Relaxed structures: V3W6Mo2

In V3W6Mo2, every V atom was replaced by Cr, Nb or Ta. Each began in the structure of V3W6Mo2, and the atoms and the lattice relaxed within its symmetry.

V3W6Mo2 (C2/m), relaxed in PBEsol:
{"group": "C2/m", "cell": {"a": 27.844, "b": 4.37, "c": 2.697, "beta": 93.69}, "sites": [["Mo", "4i", 0.0446, 0.5, 0.3621], ["V", "2a", 0, 0, 0], ["V", "4i", 0.1817, 0, 0.4543], ["W", "4i", 0.0908, 0, 0.7242], ["W", "4i", 0.1373, 0.5, 0.0948], ["W", "4i", 0.2275, 0.5, 0.8166]]}

V3W6Mo2 (C2/m), relaxed in HSE06:
{"group": "C2/m", "cell": {"a": 27.888, "b": 4.371, "c": 2.709, "beta": 93.76}, "sites": [["Mo", "4i", 0.0444, 0.5, 0.3631], ["V", "2a", 0, 0, 0], ["V", "4i", 0.1816, 0, 0.4545], ["W", "4i", 0.0906, 0, 0.724], ["W", "4i", 0.1373, 0.5, 0.0968], ["W", "4i", 0.2274, 0.5, 0.8153]]}

Cr3W6Mo2 (C2/m), relaxed in PBEsol:
{"group": "C2/m", "cell": {"a": 27.579, "b": 4.329, "c": 2.686, "beta": 93.81}, "sites": [["Cr", "2a", 0, 0, 0], ["Cr", "4i", 0.1824, 0, 0.4543], ["Mo", "4i", 0.0444, 0.5, 0.3598], ["W", "4i", 0.0908, 0, 0.725], ["W", "4i", 0.1377, 0.5, 0.0978], ["W", "4i", 0.2277, 0.5, 0.8096]]}

Cr3W6Mo2 (C2/m), relaxed in HSE06:
{"group": "C2/m", "cell": {"a": 27.693, "b": 4.341, "c": 2.691, "beta": 93.67}, "sites": [["Cr", "2a", 0, 0, 0], ["Cr", "4i", 0.1822, 0, 0.4536], ["Mo", "4i", 0.0443, 0.5, 0.3581], ["W", "4i", 0.0906, 0, 0.7253], ["W", "4i", 0.1377, 0.5, 0.1031], ["W", "4i", 0.2277, 0.5, 0.8048]]}

Nb3W6Mo2 (C2/m), relaxed in PBEsol:
{"group": "C2/m", "cell": {"a": 28.624, "b": 4.491, "c": 2.748, "beta": 93.72}, "sites": [["Mo", "4i", 0.0457, 0.5, 0.3641], ["Nb", "2a", 0, 0, 0], ["Nb", "4i", 0.1811, 0, 0.4546], ["W", "4i", 0.0905, 0, 0.7236], ["W", "4i", 0.1356, 0.5, 0.0913], ["W", "4i", 0.2273, 0.5, 0.8224]]}

Nb3W6Mo2 (C2/m), relaxed in HSE06:
{"group": "C2/m", "cell": {"a": 28.747, "b": 4.5, "c": 2.753, "beta": 93.77}, "sites": [["Mo", "4i", 0.0456, 0.5, 0.3667], ["Nb", "2a", 0, 0, 0], ["Nb", "4i", 0.181, 0, 0.4547], ["W", "4i", 0.0904, 0, 0.7229], ["W", "4i", 0.1355, 0.5, 0.0915], ["W", "4i", 0.2273, 0.5, 0.8244]]}

Ta3W6Mo2 (C2/m), relaxed in PBEsol:
{"group": "C2/m", "cell": {"a": 28.594, "b": 4.485, "c": 2.76, "beta": 93.67}, "sites": [["Mo", "4i", 0.0456, 0.5, 0.3673], ["Ta", "2a", 0, 0, 0], ["Ta", "4i", 0.1811, 0, 0.4541], ["W", "4i", 0.0905, 0, 0.7237], ["W", "4i", 0.1357, 0.5, 0.0877], ["W", "4i", 0.2273, 0.5, 0.8264]]}

Ta3W6Mo2 (C2/m), relaxed in HSE06:
{"group": "C2/m", "cell": {"a": 28.678, "b": 4.491, "c": 2.776, "beta": 93.71}, "sites": [["Mo", "4i", 0.0455, 0.5, 0.3706], ["Ta", "2a", 0, 0, 0], ["Ta", "4i", 0.1809, 0, 0.4535], ["W", "4i", 0.0904, 0, 0.7228], ["W", "4i", 0.1356, 0.5, 0.0863], ["W", "4i", 0.2273, 0.5, 0.8301]]}

Nb3W6Mo2 (C2/m), held on the lattice of V3W6Mo2, relaxed in r2SCAN:
{"group": "C2/m", "cell": {"a": 27.984, "b": 4.392, "c": 2.715, "beta": 93.68}, "sites": [["Mo", "4i", 0.0455, 0.5, 0.3635], ["Nb", "2a", 0, 0, 0], ["Nb", "4i", 0.1812, 0, 0.4545], ["W", "4i", 0.0905, 0, 0.7231], ["W", "4i", 0.1356, 0.5, 0.0926], ["W", "4i", 0.2273, 0.5, 0.8208]]}

Nb3W6Mo2 (C2/m), held on the lattice of V3W6Mo2, relaxed in PBEsol:
{"group": "C2/m", "cell": {"a": 27.844, "b": 4.37, "c": 2.697, "beta": 93.69}, "sites": [["Mo", "4i", 0.0454, 0.5, 0.3628], ["Nb", "2a", 0, 0, 0], ["Nb", "4i", 0.1812, 0, 0.4544], ["W", "4i", 0.0904, 0, 0.7232], ["W", "4i", 0.1356, 0.5, 0.0928], ["W", "4i", 0.2272, 0.5, 0.82]]}

Nb3W6Mo2 (C2/m), held on the lattice of V3W6Mo2, relaxed in HSE06:
{"group": "C2/m", "cell": {"a": 27.889, "b": 4.371, "c": 2.709, "beta": 93.76}, "sites": [["Mo", "4i", 0.0454, 0.5, 0.3647], ["Nb", "2a", 0, 0, 0], ["Nb", "4i", 0.1811, 0, 0.4545], ["W", "4i", 0.0904, 0, 0.7226], ["W", "4i", 0.1356, 0.5, 0.0927], ["W", "4i", 0.2273, 0.5, 0.8213]]}
